Relaxed structures: Cd3ZnS4

In Cd3ZnS4, every S atom was replaced by O, Se or Te. Each began in the structure of Cd3ZnS4, and the atoms and the lattice relaxed within its symmetry.

Cd3ZnS4 (Cm), relaxed in LDA (VASP):
{"group": "Cm", "cell": {"a": 13.286, "b": 3.983, "c": 6.941, "beta": 99.78}, "sites": [["Cd", "2a", 0.0004, 0, 0.9985], ["Cd", "2a", 0.245, 0, 0.7415], ["Cd", "2a", 0.2521, 0.5, 0.2572], ["S", "2a", 0.0544, 0, 0.667], ["S", "2a", 0.0616, 0.5, 0.2059], ["S", "2a", 0.3099, 0.5, 0.9364], ["S", "2a", 0.3256, 0, 0.4434], ["Zn", "2a", 0.0012, 0.5, 0.5]]}

Cd3ZnO4 (Cm), relaxed in LDA (VASP):
{"group": "Cm", "cell": {"a": 11.516, "b": 3.412, "c": 5.999, "beta": 99.61}, "sites": [["Cd", "2a", 0.2427, 0, 0.7367], ["Cd", "2a", 0.2525, 0.5, 0.2591], ["Cd", "2a", 0.4998, 0.5, 0.9975], ["O", "2a", 0.0513, 0, 0.6603], ["O", "2a", 0.0615, 0.5, 0.2133], ["O", "2a", 0.3096, 0.5, 0.9364], ["O", "2a", 0.3313, 0, 0.4465], ["Zn", "2a", 0.0013, 0.5, 0.5001]]}

Cd3ZnSe4 (Cm), relaxed in LDA (VASP):
{"group": "Cm", "cell": {"a": 13.883, "b": 4.168, "c": 7.255, "beta": 99.82}, "sites": [["Cd", "2a", 0.0006, 0, 0.9984], ["Cd", "2a", 0.2455, 0, 0.7427], ["Cd", "2a", 0.2518, 0.5, 0.2567], ["Se", "2a", 0.055, 0, 0.6684], ["Se", "2a", 0.0615, 0.5, 0.2041], ["Se", "2a", 0.3102, 0.5, 0.9366], ["Se", "2a", 0.3244, 0, 0.4429], ["Zn", "2a", 0.0011, 0.5, 0.5001]]}

Cd3ZnTe4 (Cm), relaxed in LDA (VASP):
{"group": "Cm", "cell": {"a": 14.831, "b": 4.462, "c": 7.747, "beta": 99.92}, "sites": [["Cd", "2a", 0.0006, 0, 0.9987], ["Cd", "2a", 0.2464, 0, 0.7437], ["Cd", "2a", 0.2514, 0.5, 0.2558], ["Te", "2a", 0.0563, 0, 0.6711], ["Te", "2a", 0.0614, 0.5, 0.2018], ["Te", "2a", 0.3104, 0.5, 0.9367], ["Te", "2a", 0.3227, 0, 0.4417], ["Zn", "2a", 0.001, 0.5, 0.5005]]}

Cd3ZnSe4 (P1), held on the lattice of Cd3ZnS4, relaxed in LDA (VASP) (doubtful: the cells may differ in a second way, such as a distortion that only some of them made, so their differences needn't come from the stated change):
8
Lattice="6.6427 -1.9913 0.0139 6.6426 1.9913 0.0139 -1.1935 0 6.838" pbc="T T T"
Se 2.455 0.011 0.182
Cd 6.584 -1.98 0.316
Cd 9.777 0.012 1.524
Se 12.065 0 2.547
Se 8.322 -0.021 3.594
Zn 6.003 0 3.66
Cd 2.515 -0.024 4.832
Se 4.862 0.011 5.686
